Trigonal Zn2Ga2C3 from first principles

Zn2Ga2C3 was built from Zn2Ge2C3 (R3m; itself made from Al4C3 by substitution) by replacing Ge by Sn, then replacing Sn by Ga.

We optimised the atoms and lattice with plane-wave PBEsol in VASP, keeping the symmetry. For comparison we relaxed it with the machine-learned potential PET-OMat-S.

Computing times, on virtual CPUs of a shared server
Method | k-points | One run
PBEsol (VASP) | 12×12×12 | 3.7 min on 4 CPUs
revTPSS (VASP) | 12×12×12 | 12 min on 8 CPUs
PET-OMat-S | n/a | under 1 s on 1 CPU
One run is the wall time to compute the 7-atom cell from scratch, at fixed geometry with those k-points, plus any analysis of its bands, orbitals and charges, which differs between methods.

The density of states is a broadened average over interpolated bands, and can be 20% or more from the value at the Fermi level itself. The formation energy's elemental references include diamond-cubic C.

The crystal is trigonal (R3m). Its primitive cell in POSCAR format:
Zn2Ga2C3
1.0
3.3669 0 0
-1.6835 -2.9158 0
0 1.9439 -8.6735
C Zn Ga
3 2 2
Direct
0.7773 0.5546 0.332
0.2141 0.4281 0.6422
0.001 0.002 0.003
0.2924 0.5848 0.8772
0.8794 0.7588 0.6383
0.701 0.402 0.103
0.1318 0.2635 0.3953

Property | Method and value
Formation energy (eV/atom) | PBEsol gives 0.806, PET-OMat-S gives 0.799
Volume per atom (Å³) | PBEsol gives 12.16, PET-OMat-S gives 12.60
Bulk modulus (GPa) | PET-OMat-S gives 123
Density of states at E_F (states/eV per atom) | PBEsol gives 0.47

It has no band gap in PBEsol.

At 0 K, PET-OMat-S finds no imaginary vibration in a supercell of 28 atoms. In PBEsol it is unstable against its elements.